Relaxed structures: MoOS

Shear strain was applied to MoOS between [001] and [110]. The strain is the decrease of the right angle between them, in hundredths of a radian. Only the atoms relaxed in the strained cells.

MoOS (F-43m), +1.8% shear strain between [001] and [110], spin-polarized, relaxed in PBE (VASP):
{"group": "Cm", "cell": {"a": 6.712, "b": 3.908, "c": 3.909, "beta": 124.58}, "sites": [["Mo", "2a", 0.4999, 0.5, 0.9966], ["O", "2a", 0.2502, 0, 0.7502], ["S", "2a", 0.2499, 0.5, 0.2531]]}

MoOS (F-43m), +3.6% shear strain between [001] and [110], spin-polarized, relaxed in PBE (VASP):
{"group": "Cm", "cell": {"a": 6.655, "b": 3.908, "c": 3.909, "beta": 123.88}, "sites": [["Mo", "2a", 0.4995, 0.5, 0.9927], ["O", "2a", 0.2509, 0, 0.7512], ["S", "2a", 0.2496, 0.5, 0.256]]}

MoOS (F-43m), +5.4% shear strain between [001] and [110], spin-polarized, relaxed in PBE (VASP):
{"group": "Cm", "cell": {"a": 6.598, "b": 3.908, "c": 3.91, "beta": 123.19}, "sites": [["Mo", "2a", 0.4988, 0.5, 0.9886], ["O", "2a", 0.2521, 0, 0.7527], ["S", "2a", 0.2491, 0.5, 0.2587]]}
